SrCaMo2O8 (P-1)

This crystal was built from SrMoO4 (I41/a) by making a 2 + 2 superlattice of Sr and Ca (110) planes.

How was it computed?
VASP relaxed the cell in r2SCAN, with PBE PAW potentials (O, Ca_sv, Sr_sv, Mo_sv), a 520 eV cutoff, Gaussian smearing of 0.02 eV. That geometry also served for the hybrid HSE06 (VASP).

Computing times, on virtual CPUs of a shared Intel Xeon server
Method | k-points | One run
r2SCAN (VASP) | 3×3×3 | 4.3 min on 8 CPUs
MS-PBEl (VASP) | 3×3×3 | 4.8 min on 4 CPUs
r2SCAN+rVV10 (VASP) | 3×3×3 | 7 min on 4 CPUs
DD-r2SCANH (VASP) | 2×2×2 | 12 min on 16 CPUs
HSE06 (VASP) | 2×2×2 | 11 min on 16 CPUs
One run is the wall time to compute the 24-atom cell from scratch, at fixed geometry with those k-points, plus any analysis of its bands, orbitals and charges, which differs between methods. One run of DD-r2SCANH (VASP) leaves out the run for its permittivity.

Where are the atoms?
data_SrCaMo2O8
_symmetry_space_group_name_H-M 'P-1'
_symmetry_Int_Tables_number 2
_cell_length_a 6.939
_cell_length_b 6.961
_cell_length_c 7.547
_cell_angle_alpha 89.76
_cell_angle_beta 89.83
_cell_angle_gamma 65.64
loop_
_atom_site_label
_atom_site_fract_x
_atom_site_fract_y
_atom_site_fract_z
O1 0.2731 0.1384 0.9285
O2 0.2232 0.3535 0.5856
O3 0.8616 0.2109 0.0659
O4 0.6226 0.2839 0.4332
O5 0.1159 0.4739 0.1654
O6 0.3976 0.0243 0.3202
O7 0.4712 0.6145 0.1792
O8 0.0442 0.8748 0.3128
Ca1 0.4991 0.2499 0.1228
Sr1 0.0007 0.7502 0.627
Mo1 0.0025 0.75 0.1212
Mo2 0.4984 0.2497 0.6303

What does the calculation predict?
Band gap (eV): r2SCAN gives 3.94, HSE06 gives 5.04
Formation energy (eV/atom): r2SCAN gives −2.797
Volume per atom (Å³): r2SCAN gives 13.84
Harmonic-mean electron mass (m_e): r2SCAN gives 2.678

In r2SCAN the gap is direct in this ordered cell; the valence edge is mainly O p; the conduction edge is mainly Mo d.

What has been measured?
A sample of this composition has been made, with a cell that fits I41/a (Ferreira et al., 2023).

What is known of its stability?
At 0 K, the machine-learned potential PET-OMAD-S+D3(BJ) finds no imaginary vibration at the zone centre.